Crystal record: CuTlC2O6 (R-3)

This crystal was derived from CuInC2O6 (R-3; itself made from FeCO3 by substitution) by replacing In by Tl.

Structure relaxed by PBE in the program VASP. Relaxed separately: the machine-learned potential MACE-MPA-0.

Computing times, on virtual CPUs of a shared server
Method | k-points | One run
PBE (VASP) | 8×8×8 | 4 min on 8 CPUs
MACE-MPA-0 | n/a | under 1 s on 1 CPU
One run is the wall time to compute the 10-atom cell from scratch, at fixed geometry with those k-points, plus any analysis of its bands, orbitals and charges, which differs between methods.

A machine-learned potential finds that this structure, once disturbed, distorts and gains at least 31 meV per atom. The density of states is a broadened average over interpolated bands, and can be 20% or more from the value at the Fermi level itself. PBE often misses the gap of magnetic compounds like this one. The formation energy's elemental references include diamond-cubic C. The spins were started parallel, and another order may lie lower.

The crystal is trigonal (R-3). Its primitive cell in fractional coordinates:
a, b, c = 6.23, 6.23, 6.23 Å; α, β, γ = 46.65°, 46.65°, 46.65°
C 0.7422 0.7422 0.7422
C 0.2578 0.2578 0.2578
O 0.9876 0.7783 0.4633
O 0.4633 0.9876 0.7783
O 0.2217 0.5367 0.0124
O 0.7783 0.4633 0.9876
O 0.0124 0.2217 0.5367
O 0.5367 0.0124 0.2217
Cu 0 0 0
Tl 0.5 0.5 0.5

At 0 K, MACE-MPA-0 finds it unstable against strain.

Formation energy (eV/atom): PBE gives −1.044, MACE-MPA-0 gives −1.193
Spin moment per atom (μB): PBE gives 0.03
Volume per atom (Å³): PBE gives 11.67, MACE-MPA-0 gives 11.54
Density of states at E_F (states/eV per atom): PBE gives 0.42

It has no band gap in PBE, and the states at the Fermi level are mainly Cu d and O p.